Computed properties of BaIrO4 (C2/c)

The starting structure is a calculated one from the Alexandria database (agm005753809).

How was it computed?
Structure relaxed by r2SCAN in the program VASP. Also run on that structure: the hybrid HSE06 (VASP). Relaxed separately: PBEsol (Quantum ESPRESSO).

Computing times, on virtual CPUs of a shared Intel Xeon server
Method | k-points | One run
r2SCAN (VASP) | 6×6×6 | not given
r2SCAN (GPAW) | 6×6×6 | 11 min on 8 CPUs
PBEsol (Quantum ESPRESSO) | 6×6×6 | not given
mBEEF (VASP) | 6×6×6 | not given
HSE06 (VASP) | 4×4×3 | not given
One run is the wall time to compute the 12-atom cell from scratch, at fixed geometry with those k-points, plus any analysis of its bands, orbitals and charges, which differs between methods.

A machine-learned potential finds that this structure, once disturbed, distorts and gains at least 10 meV per atom. Spin-orbit coupling is left out of the properties listed below, though the crystal holds Ir. The spins were started parallel, and another order may lie lower.

Where are the atoms?
data_BaIrO4
_symmetry_space_group_name_H-M 'C2/c'
_symmetry_Int_Tables_number 15
_cell_length_a 6.674
_cell_length_b 10.045
_cell_length_c 6.242
_cell_angle_alpha 90
_cell_angle_beta 109.94
_cell_angle_gamma 90
loop_
_atom_site_label
_atom_site_fract_x
_atom_site_fract_y
_atom_site_fract_z
O1 0.0122 0.3722 0.0254
O2 0.2165 0.0426 0.1542
Ba1 0 0.1562 0.75
Ir1 0 0.5014 0.25

What does the calculation predict?
Property | r2SCAN | HSE06 | PBEsol
Band gap (eV) | 0.40 | 1.63 | 0.00
Formation energy (eV/atom) | −1.581 | n/a | −1.480
Spin moment per atom (μB) | 0.17 | 0.17 | 0.17
Volume per atom (Å³) | 16.39 | n/a | 16.19

In r2SCAN the valence edge is mainly O p and Ir d; the conduction edge is mainly Ir d and O p.

What is known of its stability?
At 0 K, the machine-learned potential PET-OMat-S finds it unstable, with imaginary vibration at the zone centre (down to 139i cm⁻¹).